Sr5NiSn3O12 (P31m)

The starting structure is that of Sr5ZnPb3O12 (P31m), with Zn replaced by Ni, and Pb replaced by Sn.

Method
VASP relaxed the atoms and the lattice in PBE+U, with PBE PAW potentials (O, Ni_pv, Sr_sv, Sn_d), a 520 eV cutoff, Gaussian smearing of 0.05 eV, U = 6.2 eV on Ni d and 3×3×7 k-points along the computed cell's own vectors. r2SCAN was run once at that geometry, with no U, from the same starting spins. The spins are collinear and spin–orbit coupling is left out, so no moment has an orbital part. An atom's moment is the part within a sphere round it, so the atoms' moments needn't add up to the cell's. In a test, such moments on V to Ni lay typically 0.2 to 0.4 μB from measured ordered moments.

Computing times, on virtual CPUs of a shared Intel Xeon server
Method | k-points | Work | Runs | Total CPU time
PBE+U (VASP) | 3×3×7 | 1 cell of 21 atoms, relaxed | 4 | 1.7 h
r2SCAN (VASP) | 3×3×7 | 1 cell of 21 atoms, fixed geometry | 1 | 57 min
A total includes any relaxation, mostly from another method's geometry, and further runs for band edges, spin states, other properties or references, whose cells and meshes can differ.

The PBE+U formation energy is against the pure elements, each relaxed by the same method but with no U on Ni. It includes the fitted corrections of Wang et al. (2021) that the Materials Project uses: −0.687 eV for each O and −2.541 eV for each Ni. In a test on known compounds, such values lay typically 0.05 eV per atom from measured enthalpies, and over 0.18 in one case of ten. It doesn't show whether the crystal is stable against other compounds.

Results
Net spin moment of the 21-atom cell: PBE+U gives 2.00 μB, r2SCAN gives 2.00 μB
Formation energy: PBE+U gives −2.557 eV/atom
Volume: PBE+U gives 14.76 Å³ per atom

In PBE+U the state given has parallel spins, and a gap at the computed k-points. Its spins started with sizes of 3 μB on Ni. The crystal was relaxed from a start with parallel spins. No other order was tried, so the true one is left open. The relaxation kept the symmetry of the atoms and their starting spins. Any distortions of under 0.02 Å were then averaged out.

Structure
The crystal is trigonal, P31m (No. 157), with a = 10.196 Å, c = 3.442 Å. These and the sites are of the conventional cell, and the computed one has 21 atoms.

Element | Site | Position | Spin moment in PBE+U (μB) | Spin moment in r2SCAN (μB)
O | 3c | 0, 0.8183, 0.5170 | 0.07 | 0.12
O | 6d | 0.2088, 0.4393, 0.0064 | 0.00 | 0.00
O | 3c | 0, 0.5446, 0.5051 | 0.00 | 0.01
Ni | 1a | 0, 0, 0.5892 | 1.69 | 1.52
Sr | 2b | 1/3, 2/3, 0.5067 | 0.00 | 0.00
Sr | 3c | 0, 0.3065, 0.5012 | 0.00 | 0.00
Sn | 3c | 0, 0.6660, 0.0047 | 0.00 | 0.00